Relaxed structures: TaVO5

One point defect at a time was put into TaVO5: O vacancy (site 2 of 5); V vacancy; Cu interstitial. The perfect cell has 28 atoms. Its lattice was held, and the atoms relaxed.

TaVO5 (Pmc21), relaxed in r2SCAN:
{"group": "Pmc2_1", "cell": {"a": 3.408, "b": 5.155, "c": 12.156}, "sites": [["O", "2a", 0, 0.0166, 0.3698], ["O", "2a", 0, 0.4615, 0.1235], ["O", "2b", 0.5, 0.0847, 0.7216], ["O", "2b", 0.5, 0.2265, 0.4993], ["O", "2b", 0.5, 0.408, 0.2923], ["Ta", "2b", 0.5, 0.3758, 0.6389], ["V", "2b", 0.5, 0.1269, 0.3545]]}

A neutral O vacancy (site 2 of 5) in TaVO5 (Pmc21), 28-atom cell, spin-polarized, relaxed in r2SCAN:
27
Lattice="-3.4081 5.1552 0 -3.4081 -5.1552 0 3.4081 0 12.1555" pbc="T T T"
O -4.9 -1.5 0.028
O -1.916 -1.5 0.028
Ta -5.079 -1.674 1.845
Ta -1.737 -1.674 1.845
O -3.408 2.749 1.838
O -5.097 0.009 2.432
O -1.719 0.009 2.432
O -2.02 -2.712 3.573
O -1.388 2.443 3.573
V -1.765 -4.25 4.23
V -1.643 0.905 4.23
O 0 0.15 4.33
O -3.408 0.531 4.276
O -1.762 -4.018 6.045
O -1.646 1.137 6.045
O 0 -2.57 7.61
O 0 2.562 7.721
Ta -1.695 -3.421 7.809
Ta -1.713 1.734 7.809
O -1.783 0.196 8.769
O 1.783 0.196 8.769
O -1.651 -2.335 9.666
O -1.757 2.82 9.666
V -1.682 -0.883 10.401
V 1.682 -0.883 10.401
O 0 -0.246 10.555
O -3.408 -0.419 10.721

A neutral O vacancy (site 2 of 5) in TaVO5 (Pmc21), 28-atom cell, spin-polarized, relaxed in PBEsol (doubtful: it relaxed to a cell whose proportions differ from the given one's by over 8%):
27
Lattice="-3.417 5.4252 0 -3.417 -5.4252 0 3.417 0 11.7811" pbc="T T T"
Ta -5.079 -1.919 1.796
Ta -1.755 -1.919 1.796
O -3.417 2.815 1.78
O -5.02 -0.278 2.501
O -1.814 -0.278 2.501
O -2.073 -3.135 3.347
O -1.344 2.291 3.347
V -1.786 -4.615 4.118
V -1.631 0.81 4.118
O 0 0.029 4.21
O -3.417 0.63 4.179
O -1.828 -4.306 5.881
O -1.589 1.119 5.881
O 0 -2.703 7.161
O 0 2.771 7.333
Ta -1.703 -3.46 7.567
Ta -1.714 1.965 7.567
O -1.782 0.55 8.688
O 1.782 0.55 8.688
O -1.624 -2.107 9.152
O -1.793 3.318 9.152
V -1.678 -0.778 10.114
V 1.678 -0.778 10.114
O 0 -0.162 10.374
O -3.417 -0.393 10.481
O -1.488 -1.664 11.769
O 1.488 -1.664 11.769

A neutral Cu interstitial in TaVO5 (Pmc21), 28-atom cell, spin-polarized, relaxed in r2SCAN:
29
Lattice="-3.4081 5.1552 0 -3.4081 -5.1552 0 3.4081 0 12.1555" pbc="T T T"
O -5.112 -1.036 0.086
O -1.704 -0.86 0.175
O -3.372 -2.891 1.23
O -3.444 2.264 1.23
Ta -1.704 -2.037 1.56
Ta -1.704 3.001 1.56
O -5.112 -0.925 2.885
O -1.704 -0.97 3.095
O -1.704 -3.56 3.226
O -1.704 1.668 3.293
V -5.112 0.317 4.28
V -1.704 0.52 4.466
Cu -1.704 -2.127 4.627
O -3.459 -0.056 4.802
O 0.051 -0.056 4.802
O -1.704 -3.443 5.989
O -1.704 1.439 6.093
O 0.019 -2.148 7.71
O -0.019 3.007 7.71
Ta -1.704 -2.972 7.804
Ta -1.704 2.131 7.812
O 1.704 0.614 8.725
O -1.704 0.629 8.823
O -1.704 -1.911 9.707
O -1.704 3.262 9.772
V 1.704 -0.406 10.414
V -1.704 -0.456 10.452
O -3.409 0.123 10.651
O 0 0.123 10.651

A neutral Cu interstitial in TaVO5 (Pmc21), 28-atom cell, spin-polarized, relaxed in PBEsol (doubtful: it relaxed to a cell whose proportions differ from the given one's by over 8%):
29
Lattice="-3.417 5.4252 0 -3.417 -5.4252 0 3.417 0 11.7811" pbc="T T T"
O -5.126 -1.116 0.117
O -1.709 -0.985 0.174
O -3.393 -2.991 1.179
O -3.441 2.434 1.179
Ta -1.709 -2.183 1.541
Ta -1.709 3.158 1.567
O -5.126 -1.072 2.933
O -1.709 -3.853 3.013
O -1.709 -1.108 3.084
O -1.709 1.639 3.134
V -5.126 0.362 4.153
V -1.709 0.502 4.326
Cu -1.709 -2.385 4.464
O -3.45 -0.001 4.642
O 0.033 -0.001 4.642
O -1.709 -3.711 5.777
O -1.709 1.456 5.898
O 0.02 -2.301 7.368
O -0.02 3.124 7.368
Ta -1.709 -3.095 7.567
Ta -1.709 2.272 7.578
O 1.709 0.81 8.561
O -1.709 0.836 8.68
O -1.709 -1.84 9.287
O -1.709 3.589 9.338
V 1.709 -0.399 10.107
V -1.709 -0.44 10.153
O -3.42 0.094 10.38
O 0.003 0.094 10.38
